Orthorhombic TiMoN2 from first principles

TiMoN2 was built from WMoN2 (Pmm2; itself made from WN by substitution) by replacing W by Ti.

PBE: plane-wave DFT (VASP), gave the structure
MACE-MPA-0: machine-learned potential, relaxed for itself
LDA: plane-wave DFT (Quantum ESPRESSO), relaxed for itself

Computing times, on virtual CPUs of a shared server
Method | k-points | One run
PBE (VASP) | 13×13×8 | not given
LDA (Quantum ESPRESSO) | 13×13×8 | 84 s on 2 CPUs
r2SCAN (Quantum ESPRESSO) | 13×13×8 | 3.1 min on 4 CPUs
MACE-MPA-0 | n/a | under 1 s on 1 CPU
One run is the wall time to compute the 4-atom cell from scratch, at fixed geometry with those k-points, plus any analysis of its bands, orbitals and charges, which differs between methods.

The density of states is a broadened average over interpolated bands, and can be 20% or more from the value at the Fermi level itself. The orbitals' densities at the program's own Fermi level add up to more than the PBE density of states. Two such values in three are over 10% too low, and some by half.

Property | PBE | MACE-MPA-0 | LDA
Formation energy (eV/atom) | −1.079 | −0.938 | −1.519
Volume per atom (Å³) | 9.89 | 9.82 | 9.41
Bulk modulus (GPa) | n/a | 377 | n/a
Density of states at E_F (states/eV per atom) | 0.08 | n/a | 0.08
Highest phonon at Γ (cm⁻¹) | n/a | 550 | n/a

It has no band gap in PBE, and the states at the Fermi level are mainly Mo d and Ti d.

At 0 K, local-orbital PBEsol in the program CP2K finds no imaginary vibration at the zone centre.

The crystal is orthorhombic (Pmm2). Its primitive cell in fractional coordinates:
a, b, c = 2.873, 2.777, 4.959 Å; α, β, γ = 90°, 90°, 90°
N 0.5 0 0.1697
N 0 0 0.6657
Mo 0 0.5 0.9967
Ti 0.5 0.5 0.5012